Computed properties of HfZrSn2As2 (P4mm)

This crystal was built from HfZrGe2As2 (P4mm) by replacing Ge by Sn.

The geometry is from r2SCAN (our DFT code, 500 eV cutoff) under symmetry constraints. Values from PBEsol (our DFT code) follow a separate relaxation.

Computing times, on virtual CPUs of a shared AMD EPYC server
Method | k-points | One run
r2SCAN (our DFT code) | 11×11×5 | 86 s on 1 CPU
PBEsol (our DFT code) | 11×11×5 | 54 s on 1 CPU
LAK (VASP) | 11×11×5 | not given
HSE06 (our DFT code) | 9×9×4 | 68 s on 6 CPUs
HSE12s (our DFT code) | 9×9×4 | 71 s on 6 CPUs
One run is the wall time to compute the 6-atom cell from scratch, at fixed geometry with those k-points, plus any analysis of its bands, orbitals and charges, which differs between methods.

The plasma energy is the unscreened one, from the bands' slopes on the Fermi surface, which was sampled on a fine grid of its own, and not on the k-mesh. It is not the plasmon's energy, which is shifted by transitions between bands. Among metals that have been measured, Drude fits to optical data mostly come within 10% of such values for simple and noble metals. They are up to about 40% lower for transition metals and their compounds, and lower still for strongly correlated ones. The mean over directions is a root mean square, and can be far from the value in any one direction: here the values in the basal plane and along c differ by a factor of up to 1.5. Spin-orbit coupling can matter with Hf: in tests on metals with 5d elements, it lowered the plasma energy by 5% typically and 17% at most. The resistivity is only the part that phonons cause in a perfect, ordered crystal, by the Boltzmann equation with harmonic phonons and no thermal expansion. In tests, half of 74 compounds measured 1.1 to 2 times r2SCAN's value, or 1.2 to 2.1 times PBEsol's, in part from their defects. A quarter measured more, carbides often several times as much, and a few about a third less than was computed. Spin-orbit coupling is left out, and can matter with Hf: in tests with Ta, W, Re, Ir and Pt, leaving it out put the resistivity 4 to 36% low. The mean over directions is the inverse of the mean conductivity, and is near a polycrystal's value.

The crystal is tetragonal (P4mm). Its primitive cell in extended XYZ format, in Å:
6
Lattice="3.9097 0 0 0 3.9097 0 0 0 8.4774" pbc="T T T"
Sn 1.955 0 6.198
Sn 0 1.955 6.198
As 0 0 2.967
As 1.955 1.955 0.907
Zr 1.955 1.955 3.732
Hf 0 0 0.19

Property | Method and value
Formation energy (eV/atom) | r2SCAN gives −0.560, PBEsol gives −0.551
Volume per atom (Å³) | r2SCAN gives 21.60, PBEsol gives 20.99
Resistivity from phonons at 300 K (mean over directions), in μΩ cm | r2SCAN gives 29.8, PBEsol gives 30.0
Drude plasma energy (mean over directions), in eV | r2SCAN gives 5.11, PBEsol gives 4.95

It has no band gap in r2SCAN, and the states at the Fermi level are mainly As p, Sn p and Zr d. It has none in HSE06 or HSE12s either. LAK in the program VASP disagrees on the formation energy, giving −0.370 eV/atom.

At 0 K, r2SCAN finds no imaginary vibration in a supercell of 192 atoms.